Computed properties of Co3Ag7 (C2/m)

Co3Ag7 was modelled from Co3Pt7 (C2/m) by replacing Pt by Ag.

The geometry is from PBEsol (VASP, 450 eV cutoff) under symmetry constraints. Values from the machine-learned potential MACE-MPA-0 follow a separate relaxation.

Computing times, on virtual CPUs of a shared Intel Xeon server
Method | k-points | One run
PBEsol (VASP) | 9×9×6 | not given
MACE-MPA-0 | n/a | under 1 s on 1 CPU
PBEsol+DMFT (w2dynamics) | 10×6×10 | 11 min on 16 CPUs
One run is the wall time to compute the 10-atom cell from scratch, at fixed geometry with those k-points, plus any analysis of its bands, orbitals and charges, which differs between methods. DMFT's k-points and times are for primitive cells, which can have fewer atoms, and one run covers its bands and all the iterations of its loop.

The density of states is a broadened average over interpolated bands, and can be 20% or more from the value at the Fermi level itself. The spins were started parallel, and another order may lie lower.

data_Co3Ag7
_symmetry_space_group_name_H-M 'C2/m'
_symmetry_Int_Tables_number 12
_cell_length_a 14.274
_cell_length_b 3.782
_cell_length_c 5.658
_cell_angle_alpha 90
_cell_angle_beta 99.78
_cell_angle_gamma 90
loop_
_atom_site_label
_atom_site_fract_x
_atom_site_fract_y
_atom_site_fract_z
Co1 0 0 0
Co2 0.2147 0 0.5697
Ag1 0 0 0.5
Ag2 0.199 0 0.0965
Ag3 0.5983 0 0.2905
Ag4 0.397 0 0.2098

At 0 K, MACE-MPA-0 finds no imaginary vibration in a supercell of 80 atoms. In PBEsol it is unstable against its elements.

Property | Method and value
Formation energy (eV/atom) | PBEsol gives 0.359, MACE-MPA-0 gives 0.343
Spin moment per atom (μB) | PBEsol gives 0.51
Volume per atom (Å³) | PBEsol gives 15.05, MACE-MPA-0 gives 16.18
Bulk modulus (GPa) | MACE-MPA-0 gives 99
Density of states at E_F (states/eV per atom) | PBEsol gives 0.98

It has no band gap in PBEsol, and the states at the Fermi level are mainly Co d. The force field EAM disagrees on the bulk modulus, giving 132 GPa. Dynamical mean-field theory (PBEsol+DMFT in w2dynamics; U = 7.3 eV and J = 0.88 eV on Co d) describes the paramagnet at 600 K. Such results depend on U and J. The paramagnet is a metal whose carriers scatter off the localised d electrons of Co, so no mass enhancement is given. It has unscreened d moments of up to 1.8 μB.